Relaxed structures: ZnGaBi

Films of ZnGaBi with (110) faces were cut to different thicknesses. Each has the bulk's composition, and bare surfaces. The in-plane lattice was held at the bulk's, and all atoms relaxed.

The (110) surface of ZnGaBi (F-43m), 4.6 Å film, relaxed in PBEsol:
6
Lattice="6.5597 0 0 0 4.6384 0 0 0 15.3192" pbc="T T F"
Bi 1.849 0 6.144
Ga 4.697 0 6.661
Zn 3.294 2.319 7.088
Zn 0.014 0 8.231
Ga 1.417 2.319 8.658
Bi 5.129 2.319 9.175

The (110) surface of ZnGaBi (F-43m), 4.6 Å film, relaxed in r2SCAN:
6
Lattice="6.6115 0 0 0 4.6751 0 0 0 15.3192" pbc="T T F"
Bi 1.917 0 6.106
Ga 4.688 0 6.662
Zn 3.313 2.338 7.193
Zn 0.007 0 8.126
Ga 1.382 2.338 8.658
Bi 5.223 2.338 9.213

The (110) surface of ZnGaBi (F-43m), 9.3 Å film, relaxed in PBEsol:
12
Lattice="6.5597 0 0 0 4.6384 0 0 0 19.9577" pbc="T T F"
Bi 1.495 0 6.161
Ga 4.67 0 6.741
Zn 2.796 2.319 6.903
Zn 0.525 0 8.68
Bi 5.12 2.319 8.713
Ga 1.793 2.319 9.261
Ga 5.073 0 10.697
Bi 1.841 0 11.245
Zn 3.805 2.319 11.278
Zn 6.076 0 13.055
Ga 1.39 2.319 13.217
Bi 4.775 2.319 13.797

The (110) surface of ZnGaBi (F-43m), 9.3 Å film, relaxed in r2SCAN:
12
Lattice="6.6115 0 0 0 4.6751 0 0 0 19.9577" pbc="T T F"
Bi 1.499 0 6.083
Ga 4.534 0 6.686
Zn 2.618 2.338 7.041
Bi 5.176 2.338 8.609
Zn 0.763 0 8.666
Ga 1.938 2.338 9.499
Ga 5.244 0 10.459
Bi 1.871 0 11.349
Zn 4.069 2.338 11.292
Zn 5.924 0 12.916
Ga 1.229 2.338 13.272
Bi 4.805 2.338 13.875

The (110) surface of ZnGaBi (F-43m), 13.9 Å film, relaxed in PBEsol:
18
Lattice="6.5597 0 0 0 4.6384 0 0 0 24.5962" pbc="T T F"
Bi 1.556 0 6.2
Ga 4.743 0 6.608
Zn 3.069 2.319 6.732
Zn 0.178 0 8.617
Bi 4.989 2.319 8.833
Ga 1.639 2.319 8.871
Bi 1.701 0 11.073
Ga 4.994 0 11.116
Zn 3.371 2.319 11.189
Zn 0.091 0 13.407
Ga 1.714 2.319 13.48
Bi 4.981 2.319 13.523
Ga 4.919 0 15.725
Bi 1.709 0 15.763
Zn 3.458 2.319 15.979
Zn 6.349 0 17.864
Ga 1.463 2.319 17.988
Bi 4.835 2.319 18.397

The (110) surface of ZnGaBi (F-43m), 18.6 Å film, relaxed in PBEsol:
24
Lattice="6.5597 0 0 0 4.6384 0 0 0 29.2347" pbc="T T F"
Bi 1.541 0 6.211
Ga 4.743 0 6.586
Zn 3.048 2.319 6.733
Zn 0.151 0 8.623
Bi 4.981 2.319 8.813
Ga 1.629 2.319 8.886
Bi 1.688 0 11.067
Ga 4.949 0 11.11
Zn 3.384 2.319 11.187
Zn 0.027 0 13.38
Ga 1.692 2.319 13.429
Bi 4.967 2.319 13.526
Bi 1.687 0 15.709
Ga 4.972 0 15.806
Zn 3.306 2.319 15.855
Zn 0.104 0 18.047
Ga 1.669 2.319 18.124
Bi 4.968 2.319 18.167
Ga 4.909 0 20.349
Bi 1.701 0 20.422
Zn 3.431 2.319 20.612
Zn 6.328 0 22.502
Ga 1.463 2.319 22.649
Bi 4.821 2.319 23.023

The (110) surface of ZnGaBi (F-43m), 18.6 Å film, relaxed in r2SCAN:
24
Lattice="6.6115 0 0 0 4.6751 0 0 0 29.2347" pbc="T T F"
Bi 1.741 0 6.041
Ga 4.637 0 6.664
Zn 2.978 2.338 6.94
Zn 0.103 0 8.288
Bi 5.021 2.338 8.88
Ga 1.487 2.338 8.994
Bi 1.702 0 10.983
Ga 4.912 0 11.119
Zn 3.39 2.338 11.31
Zn 0.171 0 13.373
Ga 1.746 2.338 13.459
Bi 5.17 2.338 13.525
Bi 1.864 0 15.709
Ga 5.052 0 15.776
Zn 3.477 2.338 15.861
Zn 0.084 0 17.924
Ga 1.606 2.338 18.115
Bi 5.008 2.338 18.251
Ga 4.793 0 20.24
Bi 1.716 0 20.354
Zn 3.409 2.338 20.947
Zn 6.284 0 22.295
Ga 1.331 2.338 22.571
Bi 5.046 2.338 23.193
